Relaxed structures: Co

In pure Co, every Co atom was replaced by Fe, Ni or Ru. Each began in the structure of Co, and the atoms and the lattice relaxed within its symmetry.

Fe (Fm-3m), relaxed in AM05 (Quantum ESPRESSO) (doubtful):
{"group": "Fm-3m", "cell": {"a": 3.398}, "sites": [["Fe", "4a", 0, 0, 0]]}
